Tetragonal CrFeN2 from first principles

CrFeN2 was built from VFeN2 (P-4m2; itself made from FeN by substitution) by replacing V by Cr.

Method
We optimised the atoms and lattice with plane-wave PBEsol in VASP, keeping the symmetry. We then ran r2SCAN (VASP) on the result. For comparison we relaxed it with the machine-learned potential PET-OMat-S.

Computing times, on virtual CPUs of a shared server
Method | k-points | One run
PBEsol (VASP) | 12×12×9 | 4 min on 1 CPU
r2SCAN (VASP) | 12×12×9 | 17 min on 1 CPU
PET-OMat-S | n/a | under 1 s on 1 CPU
One run is the wall time to compute the 4-atom cell from scratch, at fixed geometry with those k-points, plus any analysis of its bands, orbitals and charges, which differs between methods.

The Fermi velocity is from interpolated bands, which at times puts it 10 to 20% too low. The density of states is a broadened average over interpolated bands, and can be 20% or more from the value at the Fermi level itself. Bulk CrFeN2 was computed with parallel spins. At its relaxed geometry under PBEsol, the lower of two antiparallel starts ends within 15 meV per magnetic atom, so the true order is left open.

Structure
{"space_group": "P-4m2 (No. 115)", "abc_angstrom": [3.024, 3.024, 4.166], "angles": [90, 90, 90], "sites": [["N", "2g", 0, 0.5, 0.2504], ["Cr", "1a", 0, 0, 0], ["Fe", "1c", 0.5, 0.5, 0.5]]}

Properties
Property | PBEsol | PET-OMat-S | r2SCAN
Formation energy (eV/atom) | −0.427 | −0.355 | n/a
Spin moment per atom (μB) | 0.12 | n/a | 0.51
Volume per atom (Å³) | 9.53 | 9.92 | n/a
Bulk modulus (GPa) | n/a | 198 | n/a
Density of states at E_F (states/eV per atom) | 0.82 | n/a | 0.47
Mean Fermi velocity (10⁵ m/s) | 1.9 | n/a | 3.8

It has no band gap in PBEsol, and the states at the Fermi level are mainly Fe d and Cr d. Local-orbital PBE in the program CP2K has no result, as it didn't converge within the allowed steps.

Stability
At 0 K, PET-OMat-S finds no imaginary vibration in a supercell of 32 atoms.